Relaxed structures: RuW2NbO8

Hydrostatic pressure was applied to RuW2NbO8. The atoms and the lattice relaxed at each pressure.

RuW2NbO8 (Cmmm), unstable to distortion according to a learned potential, relaxed in r2SCAN (VASP):
{"group": "Cmmm", "cell": {"a": 6.877, "b": 6.936, "c": 5.635}, "sites": [["Nb", "2b", 0, 0.5, 0], ["O", "4i", 0, 0.2007, 0], ["O", "4j", 0, 0.2178, 0.5], ["O", "8o", 0.2169, 0.5, 0.2476], ["Ru", "2c", 0, 0.5, 0.5], ["W", "4k", 0, 0, 0.2765]]}

RuW2NbO8 (Cmmm), at 3 GPa, relaxed in PBEsol (VASP):
{"group": "Cmmm", "cell": {"a": 6.838, "b": 6.885, "c": 5.563}, "sites": [["Nb", "2b", 0, 0.5, 0], ["O", "4i", 0, 0.2044, 0], ["O", "4j", 0, 0.2189, 0.5], ["O", "8o", 0.2155, 0.5, 0.2468], ["Ru", "2c", 0, 0.5, 0.5], ["W", "4k", 0, 0, 0.2724]]}

RuW2NbO8 (Cmmm), at 3 GPa, relaxed in PBE (SIESTA):
{"group": "Cmmm", "cell": {"a": 6.883, "b": 6.931, "c": 5.655}, "sites": [["Nb", "2b", 0, 0.5, 0], ["O", "4i", 0, 0.2023, 0], ["O", "4j", 0, 0.2172, 0.5], ["O", "8o", 0.2158, 0.5, 0.2455], ["Ru", "2c", 0, 0.5, 0.5], ["W", "4k", 0, 0, 0.2733]]}

RuW2NbO8 (Cmmm), at 6 GPa, relaxed in PBEsol (VASP):
{"group": "Cmmm", "cell": {"a": 6.818, "b": 6.864, "c": 5.541}, "sites": [["Nb", "2b", 0, 0.5, 0], ["O", "4i", 0, 0.2049, 0], ["O", "4j", 0, 0.2192, 0.5], ["O", "8o", 0.2156, 0.5, 0.247], ["Ru", "2c", 0, 0.5, 0.5], ["W", "4k", 0, 0, 0.2722]]}

RuW2NbO8 (Cmmm), at 6 GPa, relaxed in PBE (SIESTA):
{"group": "Cmmm", "cell": {"a": 6.863, "b": 6.909, "c": 5.63}, "sites": [["Nb", "2b", 0, 0.5, 0], ["O", "4i", 0, 0.2029, 0], ["O", "4j", 0, 0.2176, 0.5], ["O", "8o", 0.2159, 0.5, 0.2457], ["Ru", "2c", 0, 0.5, 0.5], ["W", "4k", 0, 0, 0.273]]}

RuW2NbO8 (Cmmm), at 9 GPa, relaxed in PBEsol (VASP):
{"group": "Cmmm", "cell": {"a": 6.803, "b": 6.844, "c": 5.518}, "sites": [["Nb", "2b", 0, 0.5, 0], ["O", "4i", 0, 0.2054, 0], ["O", "4j", 0, 0.2194, 0.5], ["O", "8o", 0.2158, 0.5, 0.2471], ["Ru", "2c", 0, 0.5, 0.5], ["W", "4k", 0, 0, 0.2719]]}

RuW2NbO8 (Cmmm), at 9 GPa, relaxed in PBE (SIESTA):
{"group": "Cmmm", "cell": {"a": 6.844, "b": 6.887, "c": 5.607}, "sites": [["Nb", "2b", 0, 0.5, 0], ["O", "4i", 0, 0.2033, 0], ["O", "4j", 0, 0.2179, 0.5], ["O", "8o", 0.2159, 0.5, 0.2459], ["Ru", "2c", 0, 0.5, 0.5], ["W", "4k", 0, 0, 0.2728]]}

RuW2NbO8 (Cmmm), at 12 GPa, relaxed in PBEsol (VASP):
{"group": "Cmmm", "cell": {"a": 6.786, "b": 6.826, "c": 5.497}, "sites": [["Nb", "2b", 0, 0.5, 0], ["O", "4i", 0, 0.2058, 0], ["O", "4j", 0, 0.2196, 0.5], ["O", "8o", 0.2159, 0.5, 0.2473], ["Ru", "2c", 0, 0.5, 0.5], ["W", "4k", 0, 0, 0.2716]]}

RuW2NbO8 (Cmmm), at 12 GPa, relaxed in r2SCAN (VASP):
{"group": "Cmmm", "cell": {"a": 6.807, "b": 6.853, "c": 5.547}, "sites": [["Nb", "2b", 0, 0.5, 0], ["O", "4i", 0, 0.2023, 0], ["O", "4j", 0, 0.2191, 0.5], ["O", "8o", 0.2173, 0.5, 0.2484], ["Ru", "2c", 0, 0.5, 0.5], ["W", "4k", 0, 0, 0.2758]]}

RuW2NbO8 (Cmmm), at 12 GPa, relaxed in PBE (SIESTA):
{"group": "Cmmm", "cell": {"a": 6.827, "b": 6.867, "c": 5.583}, "sites": [["Nb", "2b", 0, 0.5, 0], ["O", "4i", 0, 0.2038, 0], ["O", "4j", 0, 0.2182, 0.5], ["O", "8o", 0.216, 0.5, 0.2461], ["Ru", "2c", 0, 0.5, 0.5], ["W", "4k", 0, 0, 0.2725]]}
